Relaxed structures: Ti4FeAl5

In Ti4FeAl5, every Ti atom was replaced by Cr, Ni or Cu. Each began in the structure of Ti4FeAl5, and the atoms and the lattice relaxed within its symmetry.

Ti4FeAl5 (P4/mmm), relaxed in OFR2 (VASP):
{"group": "P4/mmm", "cell": {"a": 2.822, "c": 18.813}, "sites": [["Al", "1d", 0.5, 0.5, 0.5], ["Al", "2h", 0.5, 0.5, 0.0729], ["Al", "2h", 0.5, 0.5, 0.2857], ["Fe", "1a", 0, 0, 0], ["Ti", "2g", 0, 0, 0.1799], ["Ti", "2g", 0, 0, 0.3924]]}

Cr4FeAl5 (P4/mmm), spin-polarized, relaxed in r2SCAN (VASP):
{"group": "P4/mmm", "cell": {"a": 3.035, "c": 14.768}, "sites": [["Al", "1d", 0.5, 0.5, 0.5], ["Al", "2h", 0.5, 0.5, 0.0922], ["Al", "2h", 0.5, 0.5, 0.2955], ["Cr", "2g", 0, 0, 0.1931], ["Cr", "2g", 0, 0, 0.3977], ["Fe", "1a", 0, 0, 0]]}

Ni4FeAl5 (P4/mmm), relaxed in r2SCAN (VASP):
{"group": "P4/mmm", "cell": {"a": 2.864, "c": 14.221}, "sites": [["Al", "1d", 0.5, 0.5, 0.5], ["Al", "2h", 0.5, 0.5, 0.0949], ["Al", "2h", 0.5, 0.5, 0.2986], ["Fe", "1a", 0, 0, 0], ["Ni", "2g", 0, 0, 0.1985], ["Ni", "2g", 0, 0, 0.3976]]}

Cu4FeAl5 (P4/mmm), relaxed in r2SCAN (VASP):
{"group": "P4/mmm", "cell": {"a": 2.937, "c": 14.556}, "sites": [["Al", "1d", 0.5, 0.5, 0.5], ["Al", "2h", 0.5, 0.5, 0.0899], ["Al", "2h", 0.5, 0.5, 0.2957], ["Cu", "2g", 0, 0, 0.1941], ["Cu", "2g", 0, 0, 0.4], ["Fe", "1a", 0, 0, 0]]}

Cu4FeAl5 (P4/mmm), relaxed in OFR2 (VASP):
{"group": "P4/mmm", "cell": {"a": 2.932, "c": 14.508}, "sites": [["Al", "1d", 0.5, 0.5, 0.5], ["Al", "2h", 0.5, 0.5, 0.09], ["Al", "2h", 0.5, 0.5, 0.2957], ["Cu", "2g", 0, 0, 0.1942], ["Cu", "2g", 0, 0, 0.3998], ["Fe", "1a", 0, 0, 0]]}

Cr4FeAl5 (P4/mmm), held on the lattice of Ti4FeAl5, spin-polarized, relaxed in PBEsol (VASP):
{"group": "P4/mmm", "cell": {"a": 2.817, "c": 18.809}, "sites": [["Al", "1d", 0.5, 0.5, 0.5], ["Al", "2h", 0.5, 0.5, 0.0942], ["Al", "2h", 0.5, 0.5, 0.2941], ["Cr", "2g", 0, 0, 0.1936], ["Cr", "2g", 0, 0, 0.3975], ["Fe", "1a", 0, 0, 0]]}
